Relaxed structures: MnAu8Cu2

Biaxial strain was applied to MnAu8Cu2 in the (100) plane. Positive strain is tensile. Indices refer to the conventional cell of the ordered crystal (C2/m). The atoms and the rest of the lattice relaxed, so that the only stress is the imposed one.

MnAu8Cu2 (C2/m), spin-polarized, relaxed in PBEsol:
{"group": "C2/m", "cell": {"a": 14.169, "b": 4.037, "c": 6.383, "beta": 107.81}, "sites": [["Au", "4i", 0.045, 0.5, 0.732], ["Au", "4i", 0.1002, 0, 0.4587], ["Au", "4i", 0.1434, 0.5, 0.2001], ["Au", "4i", 0.1805, 0, 0.9216], ["Cu", "4i", 0.2242, 0.5, 0.6376], ["Mn", "2a", 0, 0, 0]]}

MnAu8Cu2 (C2/m), -1.5% biaxial strain in the (100) plane, spin-polarized, relaxed in PBEsol:
{"group": "C2/m", "cell": {"a": 14.406, "b": 3.976, "c": 6.287, "beta": 106.27}, "sites": [["Au", "4i", 0.0447, 0.5, 0.7328], ["Au", "4i", 0.0993, 0, 0.4583], ["Au", "4i", 0.1426, 0.5, 0.1976], ["Au", "4i", 0.1812, 0, 0.918], ["Cu", "4i", 0.225, 0.5, 0.6359], ["Mn", "2a", 0, 0, 0]]}

MnAu8Cu2 (C2/m), -1.5% biaxial strain in the (100) plane, spin-polarized, relaxed in r2SCAN:
{"group": "C2/m", "cell": {"a": 14.566, "b": 4.014, "c": 6.368, "beta": 106.61}, "sites": [["Au", "4i", 0.0446, 0.5, 0.7318], ["Au", "4i", 0.101, 0, 0.4595], ["Au", "4i", 0.1437, 0.5, 0.1997], ["Au", "4i", 0.1811, 0, 0.9189], ["Cu", "4i", 0.2247, 0.5, 0.6368], ["Mn", "2a", 0, 0, 0]]}

MnAu8Cu2 (C2/m), -0.75% biaxial strain in the (100) plane, spin-polarized, relaxed in PBEsol:
{"group": "C2/m", "cell": {"a": 14.283, "b": 4.007, "c": 6.334, "beta": 107.02}, "sites": [["Au", "4i", 0.0449, 0.5, 0.7323], ["Au", "4i", 0.0998, 0, 0.4585], ["Au", "4i", 0.143, 0.5, 0.199], ["Au", "4i", 0.1808, 0, 0.9199], ["Cu", "4i", 0.2246, 0.5, 0.6369], ["Mn", "2a", 0, 0, 0]]}

MnAu8Cu2 (C2/m), -0.75% biaxial strain in the (100) plane, spin-polarized, relaxed in r2SCAN:
{"group": "C2/m", "cell": {"a": 14.447, "b": 4.045, "c": 6.417, "beta": 107.47}, "sites": [["Au", "4i", 0.0447, 0.5, 0.7314], ["Au", "4i", 0.1016, 0, 0.4597], ["Au", "4i", 0.1441, 0.5, 0.2012], ["Au", "4i", 0.1807, 0, 0.9209], ["Cu", "4i", 0.2243, 0.5, 0.6379], ["Mn", "2a", 0, 0, 0]]}

MnAu8Cu2 (C2/m), +0.75% biaxial strain in the (100) plane, spin-polarized, relaxed in PBEsol:
{"group": "C2/m", "cell": {"a": 14.064, "b": 4.067, "c": 6.43, "beta": 108.59}, "sites": [["Au", "4i", 0.0451, 0.5, 0.7316], ["Au", "4i", 0.1006, 0, 0.4587], ["Au", "4i", 0.1438, 0.5, 0.201], ["Au", "4i", 0.1803, 0, 0.923], ["Cu", "4i", 0.2239, 0.5, 0.6379], ["Mn", "2a", 0, 0, 0]]}

MnAu8Cu2 (C2/m), +0.75% biaxial strain in the (100) plane, spin-polarized, relaxed in r2SCAN:
{"group": "C2/m", "cell": {"a": 14.219, "b": 4.106, "c": 6.514, "beta": 108.78}, "sites": [["Au", "4i", 0.045, 0.5, 0.7309], ["Au", "4i", 0.1023, 0, 0.4599], ["Au", "4i", 0.1448, 0.5, 0.2033], ["Au", "4i", 0.1803, 0, 0.9236], ["Cu", "4i", 0.2237, 0.5, 0.6388], ["Mn", "2a", 0, 0, 0]]}

MnAu8Cu2 (C2/m), +1.5% biaxial strain in the (100) plane, spin-polarized, relaxed in PBEsol:
{"group": "C2/m", "cell": {"a": 13.963, "b": 4.097, "c": 6.479, "beta": 109.4}, "sites": [["Au", "4i", 0.0452, 0.5, 0.7314], ["Au", "4i", 0.1009, 0, 0.4586], ["Au", "4i", 0.1441, 0.5, 0.2018], ["Au", "4i", 0.1802, 0, 0.9241], ["Cu", "4i", 0.2237, 0.5, 0.6381], ["Mn", "2a", 0, 0, 0]]}

MnAu8Cu2 (C2/m), +1.5% biaxial strain in the (100) plane, spin-polarized, relaxed in r2SCAN:
{"group": "C2/m", "cell": {"a": 14.114, "b": 4.136, "c": 6.563, "beta": 109.51}, "sites": [["Au", "4i", 0.0451, 0.5, 0.7308], ["Au", "4i", 0.1026, 0, 0.4599], ["Au", "4i", 0.1452, 0.5, 0.2042], ["Au", "4i", 0.1802, 0, 0.9248], ["Cu", "4i", 0.2235, 0.5, 0.6388], ["Mn", "2a", 0, 0, 0]]}

MnAu8Cu2 (C2/m), +1.5% biaxial strain in the (100) plane, other dimensions held, spin-polarized, relaxed in PBEsol:
{"group": "C2/m", "cell": {"a": 14.189, "b": 4.097, "c": 6.478, "beta": 108.06}, "sites": [["Au", "4i", 0.0453, 0.5, 0.7314], ["Au", "4i", 0.1007, 0, 0.4587], ["Au", "4i", 0.1435, 0.5, 0.2007], ["Au", "4i", 0.1804, 0, 0.9227], ["Cu", "4i", 0.2239, 0.5, 0.6377], ["Mn", "2a", 0, 0, 0]]}

MnAu8Cu2 (C2/m), +1.5% biaxial strain in the (100) plane, other dimensions held, spin-polarized, relaxed in r2SCAN:
{"group": "C2/m", "cell": {"a": 14.35, "b": 4.136, "c": 6.563, "beta": 108.38}, "sites": [["Au", "4i", 0.045, 0.5, 0.7307], ["Au", "4i", 0.1028, 0, 0.4601], ["Au", "4i", 0.1447, 0.5, 0.2033], ["Au", "4i", 0.1802, 0, 0.9236], ["Cu", "4i", 0.2236, 0.5, 0.6389], ["Mn", "2a", 0, 0, 0]]}
